Relaxed structures: Sr2Au3Si

In Sr2Au3Si, every Sr atom was replaced by Ca, Ba or La. Each began in the structure of Sr2Au3Si, and the atoms and the lattice relaxed within its symmetry.

Sr2Au3Si (Pmm2), relaxed in PBEsol (our DFT code):
{"group": "Pmm2", "cell": {"a": 4.014, "b": 4.526, "c": 7.879}, "sites": [["Au", "1c", 0.5, 0, 0.333], ["Au", "1c", 0.5, 0, 0.6884], ["Au", "1d", 0.5, 0.5, 0.128], ["Si", "1d", 0.5, 0.5, 0.8133], ["Sr", "1a", 0, 0, 0.0026], ["Sr", "1b", 0, 0.5, 0.4851]]}

Sr2Au3Si (Pmm2), relaxed in rMS-RPBEl (VASP):
{"group": "Pmm2", "cell": {"a": 4.296, "b": 4.516, "c": 7.879}, "sites": [["Au", "1c", 0.5, 0, 0.332], ["Au", "1c", 0.5, 0, 0.6884], ["Au", "1d", 0.5, 0.5, 0.127], ["Si", "1d", 0.5, 0.5, 0.8135], ["Sr", "1a", 0, 0, 0.9997], ["Sr", "1b", 0, 0.5, 0.4898]]}

Sr2Au3Si (Pmm2), relaxed in HSE06 (our DFT code):
{"group": "Pmm2", "cell": {"a": 4.175, "b": 4.563, "c": 7.917}, "sites": [["Au", "1c", 0.5, 0, 0.333], ["Au", "1c", 0.5, 0, 0.6928], ["Au", "1d", 0.5, 0.5, 0.1255], ["Si", "1d", 0.5, 0.5, 0.8103], ["Sr", "1a", 0, 0, 0.0006], ["Sr", "1b", 0, 0.5, 0.4882]]}

Ca2Au3Si (Pmm2), unstable to distortion according to a learned potential, relaxed in PBEsol (our DFT code):
{"group": "Pmm2", "cell": {"a": 3.631, "b": 4.478, "c": 7.789}, "sites": [["Au", "1c", 0.5, 0, 0.3335], ["Au", "1c", 0.5, 0, 0.6878], ["Au", "1d", 0.5, 0.5, 0.1292], ["Ca", "1a", 0, 0, 0.0036], ["Ca", "1b", 0, 0.5, 0.483], ["Si", "1d", 0.5, 0.5, 0.8132]]}

Ca2Au3Si (Pmm2), unstable to distortion according to a learned potential, relaxed in rMS-RPBEl (VASP):
{"group": "Pmm2", "cell": {"a": 3.809, "b": 4.504, "c": 7.821}, "sites": [["Au", "1c", 0.5, 0, 0.333], ["Au", "1c", 0.5, 0, 0.6885], ["Au", "1d", 0.5, 0.5, 0.1289], ["Ca", "1a", 0, 0, 0.0032], ["Ca", "1b", 0, 0.5, 0.4826], ["Si", "1d", 0.5, 0.5, 0.8139]]}

Ca2Au3Si (Pmm2), unstable to distortion according to a learned potential, relaxed in HSE06 (our DFT code):
{"group": "Pmm2", "cell": {"a": 3.69, "b": 4.527, "c": 7.906}, "sites": [["Au", "1c", 0.5, 0, 0.3338], ["Au", "1c", 0.5, 0, 0.6888], ["Au", "1d", 0.5, 0.5, 0.1283], ["Ca", "1a", 0, 0, 0.0031], ["Ca", "1b", 0, 0.5, 0.4827], ["Si", "1d", 0.5, 0.5, 0.8137]]}

Ba2Au3Si (Pmm2), relaxed in rMS-RPBEl (VASP):
{"group": "Pmm2", "cell": {"a": 4.556, "b": 4.652, "c": 7.979}, "sites": [["Au", "1b", 0, 0.5, 0.3103], ["Au", "1b", 0, 0.5, 0.6673], ["Au", "1d", 0.5, 0.5, 0.8769], ["Ba", "1a", 0, 0, 0.0008], ["Ba", "1c", 0.5, 0, 0.5047], ["Si", "1d", 0.5, 0.5, 0.1897]]}

La2Au3Si (Pmm2), relaxed in PBEsol (our DFT code):
{"group": "Pmm2", "cell": {"a": 3.82, "b": 4.445, "c": 8.067}, "sites": [["Au", "1c", 0.5, 0, 0.3346], ["Au", "1c", 0.5, 0, 0.6767], ["Au", "1d", 0.5, 0.5, 0.1335], ["La", "1a", 0, 0, 0.9934], ["La", "1b", 0, 0.5, 0.4934], ["Si", "1d", 0.5, 0.5, 0.8187]]}

La2Au3Si (Pmm2), relaxed in rMS-RPBEl (VASP):
{"group": "Pmm2", "cell": {"a": 3.976, "b": 4.437, "c": 8.047}, "sites": [["Au", "1c", 0.5, 0, 0.3343], ["Au", "1c", 0.5, 0, 0.6769], ["Au", "1d", 0.5, 0.5, 0.1323], ["La", "1a", 0, 0, 0.9907], ["La", "1b", 0, 0.5, 0.4975], ["Si", "1d", 0.5, 0.5, 0.8186]]}

La2Au3Si (Pmm2), relaxed in HSE06 (our DFT code):
{"group": "Pmm2", "cell": {"a": 3.93, "b": 4.44, "c": 8.187}, "sites": [["Au", "1c", 0.5, 0, 0.336], ["Au", "1c", 0.5, 0, 0.6757], ["Au", "1d", 0.5, 0.5, 0.132], ["La", "1a", 0, 0, 0.9874], ["La", "1b", 0, 0.5, 0.4997], ["Si", "1d", 0.5, 0.5, 0.8195]]}

Ca2Au3Si (Pmm2), held on the lattice of Sr2Au3Si, relaxed in r2SCAN (our DFT code):
{"group": "Pmm2", "cell": {"a": 4.156, "b": 4.544, "c": 7.893}, "sites": [["Au", "1c", 0.5, 0, 0.3326], ["Au", "1c", 0.5, 0, 0.693], ["Au", "1d", 0.5, 0.5, 0.1246], ["Ca", "1a", 0, 0, 0.0012], ["Ca", "1b", 0, 0.5, 0.487], ["Si", "1d", 0.5, 0.5, 0.8118]]}

Ca2Au3Si (Pmm2), held on the lattice of Sr2Au3Si, relaxed in PBEsol (our DFT code):
{"group": "Pmm2", "cell": {"a": 4.012, "b": 4.526, "c": 7.879}, "sites": [["Au", "1c", 0.5, 0, 0.3332], ["Au", "1c", 0.5, 0, 0.6906], ["Au", "1d", 0.5, 0.5, 0.1261], ["Ca", "1a", 0, 0, 0.005], ["Ca", "1b", 0, 0.5, 0.4822], ["Si", "1d", 0.5, 0.5, 0.8133]]}

Ca2Au3Si (Pmm2), held on the lattice of Sr2Au3Si, relaxed in rMS-RPBEl (VASP):
{"group": "Pmm2", "cell": {"a": 4.296, "b": 4.516, "c": 7.879}, "sites": [["Au", "1c", 0.5, 0, 0.3322], ["Au", "1c", 0.5, 0, 0.6901], ["Au", "1d", 0.5, 0.5, 0.1253], ["Ca", "1a", 0, 0, 0.0003], ["Ca", "1b", 0, 0.5, 0.4889], ["Si", "1d", 0.5, 0.5, 0.8135]]}

Ca2Au3Si (Pmm2), held on the lattice of Sr2Au3Si, relaxed in HSE06 (our DFT code):
{"group": "Pmm2", "cell": {"a": 4.174, "b": 4.566, "c": 7.913}, "sites": [["Au", "1c", 0.5, 0, 0.333], ["Au", "1c", 0.5, 0, 0.6961], ["Au", "1d", 0.5, 0.5, 0.1232], ["Ca", "1a", 0, 0, 0.0008], ["Ca", "1b", 0, 0.5, 0.4876], ["Si", "1d", 0.5, 0.5, 0.8096]]}
